Relaxed structures: BaGdO2

In BaGdO2, a fraction x of the O atoms was replaced by S. Every composition used one cell of 8 atoms with 4 of these sites, and the atoms and the lattice relaxed.

BaGdO2 (C2/m), spin-polarized, relaxed in PBEsol (VASP):
{"group": "C2/m", "cell": {"a": 6.143, "b": 3.549, "c": 6.497, "beta": 108.38}, "sites": [["Ba", "2a", 0, 0, 0], ["Gd", "2d", 0, 0.5, 0.5], ["O", "4i", 0.2311, 0, 0.6933]]}

BaGdS2 (C2/m), spin-polarized, relaxed in PBEsol (VASP):
{"group": "C2/m", "cell": {"a": 7.082, "b": 4.091, "c": 7.416, "beta": 108.57}, "sites": [["Ba", "2a", 0, 0, 0], ["Gd", "2d", 0, 0.5, 0.5], ["S", "4i", 0.2381, 0, 0.7142]]}
